Magnetic moments of EuNi2Ge4 (Fddd)

The starting structure is that of SrNi2P4 (Fddd), with Sr replaced by Eu, and P replaced by Ge.

VASP relaxed the atoms and the lattice in PBE+U, with PBE PAW potentials (Ni_pv, Ge_d, Eu), a 520 eV cutoff, Gaussian smearing of 0.1 eV, U = 6 eV on Eu f and 6×6×6 k-points along the computed cell's own vectors. The spins are collinear and spin–orbit coupling is left out, so no moment has an orbital part. An atom's moment is the part within a sphere round it, so the atoms' moments needn't add up to the cell's. In a test, a search of spin orders like the one below ended with antiparallel spins for three in four known antiferromagnets, and with parallel ones for seven in eight ferromagnets.

Computing times, on virtual CPUs of a shared Intel Xeon server
Method | k-points | Work | Runs | Total CPU time
PBE+U (VASP) | 6×6×6 | 1 cell of 14 atoms, relaxed | 8 | 87 h
A total includes any relaxation, mostly from another method's geometry, and further runs for band edges, spin states, other properties or references, whose cells and meshes can differ.

The PBE+U formation energy is against the pure elements, each relaxed by the same method, and has no fitted corrections. In a test on known compounds, such values lay typically 0.05 eV per atom from measured enthalpies, and over 0.18 in one case of ten. It doesn't show whether the crystal is stable against other compounds.

The crystal is orthorhombic (Fddd). Its 14-atom cell in POSCAR format:
EuNi2Ge4
1.0
5.365 0 0
-2.6825 -4.8582 0
-2.6825 0 -10.9752
Ni Ge Eu
4 8 2
Direct
0.3799 0 0.7598
0.6201 0 0.2402
0.3701 0.5 0.7402
0.1299 0.5 0.2598
0.212 0.6231 0.8853
0.7036 0.3769 0.1147
0.4111 0.6231 0.1147
0.6733 0.3769 0.8853
0.538 0.8769 0.6147
0.0464 0.1231 0.3853
0.3389 0.8769 0.3853
0.0767 0.1231 0.6147
0 0 0
0.75 0.5 0.5

Spin moments in μB, in the same order of atoms:
PBE+U: 0.00 0.00 0.00 0.00 0.00 0.00 0.00 0.00 0.00 0.00 0.00 0.00 6.73 6.73

Net spin moment of the 14-atom cell: PBE+U gives 14.15 μB
Formation energy: PBE+U gives −0.244 eV/atom
Volume: PBE+U gives 20.43 Å³ per atom

In PBE+U the state given has parallel spins, and no gap or one of under 0.1 eV. Its spins started with sizes of 1.5 μB on Ni and 7 μB on Eu. The crystal was first relaxed from a start with the spin of Eu opposed to those of the 3d metals, and two other patterns of signs were then tried at that geometry. The first state is the one given. The nearest other had antiparallel spins that cancel, and lay within 1 meV per atom of Eu of it, above or below. So small a difference leaves the true order open. The relaxation kept the symmetry of the atoms and their starting spins. Any distortions of under 0.02 Å were then averaged out.